Trigonal SbNbC2 from first principles

This crystal was modelled from SbVC2 (R3m; itself made from SiC by substitution) by replacing V by Nb.

Method
We optimised the atoms and lattice with plane-wave PBE+D3(BJ) in our DFT code, keeping the symmetry. We then ran the hybrid HSE03 (our DFT code) on the result. For comparison we relaxed it with LDA (VASP).

Computing times, on virtual CPUs of a shared Intel Xeon (Granite Rapids) server
Method | k-points | One run
PBE+D3(BJ) (our DFT code) | 9×9×9 | 31 s on 1 CPU
LDA (VASP) | 9×9×9 | not given
HSE03 (our DFT code) | 5×5×5 | 2.3 min on 1 CPU
One run is the wall time to compute the 4-atom cell from scratch, at fixed geometry with those k-points, plus any analysis of its bands, orbitals and charges, which differs between methods.

A machine-learned potential finds that this structure, once disturbed, distorts and gains at least 113 meV per atom. The formation energy's elemental references include diamond-cubic C. In PBE+D3(BJ), the conduction edge lies off the points of symmetry and was only roughly located, which at times puts the electron mass 10% or more off.

Structure
The crystal is trigonal (R3m). Its primitive cell in extended XYZ format, in Å:
4
Lattice="1.6947 2.9352 0 -1.6947 2.9352 0 0 -1.9568 7.2061" pbc="T T T"
C 0 0 0.545
C 0 1.957 3.176
Nb 0 1.957 1.072
Sb 0 3.914 4.215

Properties
Band gap (eV): PBE+D3(BJ) gives 0.33, HSE03 gives 0.54, LDA gives 0.35
Formation energy (eV/atom): PBE+D3(BJ) gives 0.674, LDA gives 0.777
Volume per atom (Å³): PBE+D3(BJ) gives 17.92, LDA gives 18.08
Harmonic-mean electron mass (m_e): PBE+D3(BJ) gives 0.402, LDA gives 0.396
Harmonic-mean hole mass (m_e): PBE+D3(BJ) gives 0.47, LDA gives 0.50

In PBE+D3(BJ) the gap is indirect; the valence edge is mainly C p and Sb p; the conduction edge is mainly Nb d. The machine-learned potential MACE-MPA-0+D3(BJ) has no result, as it relaxes the parent to another structure.

Stability
At 0 K, PBE+D3(BJ) finds it unstable against strain, though LDA finds no imaginary vibration at the zone centre. In PBE+D3(BJ) it is unstable against its elements.